Cd2Zn6SeS5Te2 (Cmm2)

This crystal was derived from CdZn3Se3Te (Pmm2; itself made from ZnSe by substitution) by replacing 83.3% of the Se by S in an ordered pattern.

Method
We optimised the atoms and lattice with plane-wave PBE in VASP, keeping the symmetry. We then ran the hybrid HSE06@PBE (GPAW) on the result. For comparison we relaxed it with the machine-learned potential PET-OMat-S.

Computing times, on virtual CPUs of a shared server
Method | k-points | One run
PBE (VASP) | 4×4×2 | not given
HSE06@PBE (GPAW) | 2×2×1 | 2.1 min on 4 CPUs
PET-OMat-S | n/a | under 1 s on 1 CPU
One run is the wall time to compute the 16-atom cell from scratch, at fixed geometry with those k-points, plus any analysis of its bands, orbitals and charges, which differs between methods.

Spin-orbit coupling is left out of the properties listed below, though the crystal holds Te. The formation energy's elemental references include the S8 molecule.

Properties
Property | PBE | HSE06@PBE | PET-OMat-S
Band gap (eV) | 0.84 | 1.67 | n/a
Formation energy (eV/atom) | −0.628 | n/a | −0.640
Volume per atom (Å³) | 24.23 | n/a | 24.29
Bulk modulus (GPa) | n/a | n/a | 55

In PBE the gap is direct in this ordered cell; the valence edge is mainly Te p and S p; the conduction edge is mainly Zn s and S s. The force field Stillinger-Weber disagrees on the bulk modulus, giving 80 GPa.

Stability
At 0 K, PET-OMat-S finds no imaginary vibration in a supercell of 64 atoms. Its PBE energy of mixing from CdZn3Se3Te and CdZn3S3Te in the Pmm2 structure is +3 meV/atom.

Structure
Orthorhombic, Cmm2 (No. 35), with a = 8.166 Å, b = 8.191 Å, c = 11.592 Å
Zn 4e (0, 0.258, 0.0076), 4d (0.249, 0, 0.2276), 4e (0, 0.249, 0.5107)
S 4c (1/4, 1/4, 0.1174), 4c (1/4, 1/4, 0.6203), 2b (0, 1/2, 0.8937)
Se 2a (0, 0, 0.8933)
Cd 4d (0.256, 0, 0.7537)
Te 2b (0, 1/2, 0.3692), 2a (0, 0, 0.3696)